Relaxed structures: Fe

Biaxial strain was applied to pure Fe in the (001) plane. Positive strain is tensile. The atoms and the rest of the lattice relaxed, so that the only stress is the imposed one.

Fe (Pm-3n), -1.2% biaxial strain in the (001) plane, spin-polarized, relaxed in r2SCAN:
{"group": "P4_2/mmc", "cell": {"a": 4.523, "c": 4.603}, "sites": [["Fe", "2c", 0, 0.5, 0], ["Fe", "2e", 0, 0, 0.25], ["Fe", "4k", 0.2499, 0.5, 0.5]]}

Fe (Pm-3n), -1.2% biaxial strain in the (001) plane, spin-polarized, relaxed in PBEsol:
{"group": "P4_2/mmc", "cell": {"a": 4.385, "c": 4.466}, "sites": [["Fe", "2c", 0, 0.5, 0], ["Fe", "2e", 0, 0, 0.25], ["Fe", "4k", 0.2498, 0.5, 0.5]]}

Fe (Pm-3n), +1.2% biaxial strain in the (001) plane, spin-polarized, relaxed in r2SCAN:
{"group": "P4_2/mmc", "cell": {"a": 4.633, "c": 4.554}, "sites": [["Fe", "2c", 0, 0.5, 0], ["Fe", "2e", 0, 0, 0.25], ["Fe", "4k", 0.2502, 0.5, 0.5]]}

Fe (Pm-3n), +1.2% biaxial strain in the (001) plane, spin-polarized, relaxed in PBEsol:
{"group": "P4_2/mmc", "cell": {"a": 4.491, "c": 4.412}, "sites": [["Fe", "2c", 0, 0.5, 0], ["Fe", "2e", 0, 0, 0.25], ["Fe", "4k", 0.2501, 0.5, 0.5]]}

Fe (Pm-3n), +2.4% biaxial strain in the (001) plane, spin-polarized, relaxed in r2SCAN:
{"group": "P4_2/mmc", "cell": {"a": 4.688, "c": 4.53}, "sites": [["Fe", "2c", 0, 0.5, 0], ["Fe", "2e", 0, 0, 0.25], ["Fe", "4k", 0.2504, 0.5, 0.5]]}

Fe (Pm-3n), +2.4% biaxial strain in the (001) plane, spin-polarized, relaxed in PBEsol:
{"group": "P4_2/mmc", "cell": {"a": 4.545, "c": 4.389}, "sites": [["Fe", "2c", 0, 0.5, 0], ["Fe", "2e", 0, 0, 0.25], ["Fe", "4k", 0.25, 0.5, 0.5]]}

Fe (Pm-3n), +2.4% biaxial strain in the (001) plane, spin-polarized, relaxed in HSE06:
{"group": "P4_2/mmc", "cell": {"a": 4.782, "c": 4.617}, "sites": [["Fe", "2c", 0, 0.5, 0], ["Fe", "2e", 0, 0, 0.25], ["Fe", "4k", 0.2504, 0.5, 0.5]]}

Fe (Pm-3n), +2.4% biaxial strain in the (001) plane, other dimensions held, spin-polarized, relaxed in r2SCAN:
{"group": "P4_2/mmc", "cell": {"a": 4.688, "c": 4.578}, "sites": [["Fe", "2c", 0, 0.5, 0], ["Fe", "2e", 0, 0, 0.25], ["Fe", "4k", 0.2502, 0.5, 0.5]]}

Fe (Pm-3n), +2.4% biaxial strain in the (001) plane, other dimensions held, spin-polarized, relaxed in PBEsol:
{"group": "P4_2/mmc", "cell": {"a": 4.545, "c": 4.438}, "sites": [["Fe", "2c", 0, 0.5, 0], ["Fe", "2e", 0, 0, 0.25], ["Fe", "4k", 0.25, 0.5, 0.5]]}
